Relaxed structures: MnCoSn

Films of MnCoSn with (11-20) faces were cut to different thicknesses. Each has the bulk's composition, and bare surfaces. The in-plane lattice was held at the bulk's, and all atoms relaxed.

MnCoSn (P63/mmc), spin-polarized, relaxed in PBEsol:
{"group": "P6_3/mmc", "cell": {"a": 4.299, "c": 5.249}, "sites": [["Co", "2d", "1/3", "2/3", 0.75], ["Mn", "2a", 0, 0, 0], ["Sn", "2c", "1/3", "2/3", 0.25]]}

The (11-20) surface of MnCoSn (P63/mmc), 4.3 Å film, spin-polarized, relaxed in PBEsol:
12
Lattice="5.2492 0 0 0 7.4466 0 0 0 15.1497" pbc="T T F"
Sn 3.937 1.312 6.003
Sn 1.312 6.134 6.003
Co 1.312 1.533 6.74
Co 3.937 5.914 6.74
Mn 0 3.723 6.972
Mn 2.625 3.723 6.972
Mn 0 0 8.178
Mn 2.625 0 8.178
Co 3.937 2.191 8.41
Co 1.312 5.256 8.41
Sn 1.312 2.411 9.147
Sn 3.937 5.036 9.147

The (11-20) surface of MnCoSn (P63/mmc), 6.4 Å film, spin-polarized, relaxed in PBEsol:
18
Lattice="5.2492 0 0 0 7.4466 0 0 0 17.2995" pbc="T T F"
Sn 3.937 1.34 6.234
Sn 1.312 6.107 6.234
Co 1.312 1.166 6.63
Mn 0 3.723 6.614
Mn 2.625 3.723 6.614
Co 3.937 6.281 6.63
Mn 0 0 8.65
Mn 2.625 0 8.65
Co 3.937 2.344 8.65
Sn 1.312 2.529 8.65
Sn 3.937 4.918 8.65
Co 1.312 5.103 8.65
Co 1.312 1.166 10.669
Mn 0 3.723 10.685
Mn 2.625 3.723 10.685
Co 3.937 6.281 10.669
Sn 3.937 1.34 11.066
Sn 1.312 6.107 11.066

The (11-20) surface of MnCoSn (P63/mmc), 8.6 Å film, spin-polarized, relaxed in PBEsol:
24
Lattice="5.2492 0 0 0 7.4466 0 0 0 19.4492" pbc="T T F"
Sn 3.937 1.196 5.97
Sn 1.312 6.251 5.97
Co 1.312 1.433 6.699
Mn 0 3.723 6.684
Mn 2.625 3.723 6.684
Co 3.937 6.013 6.699
Mn 0 0 8.301
Mn 2.625 0 8.301
Co 3.937 2.278 8.281
Co 1.312 5.169 8.281
Sn 1.312 2.6 8.905
Sn 3.937 4.847 8.905
Sn 3.937 1.123 10.545
Sn 1.312 6.323 10.545
Mn 0 3.723 11.148
Mn 2.625 3.723 11.148
Co 1.312 1.446 11.168
Co 3.937 6.001 11.168
Mn 0 0 12.765
Mn 2.625 0 12.765
Co 3.937 2.29 12.751
Co 1.312 5.157 12.751
Sn 1.312 2.527 13.479
Sn 3.937 4.919 13.479
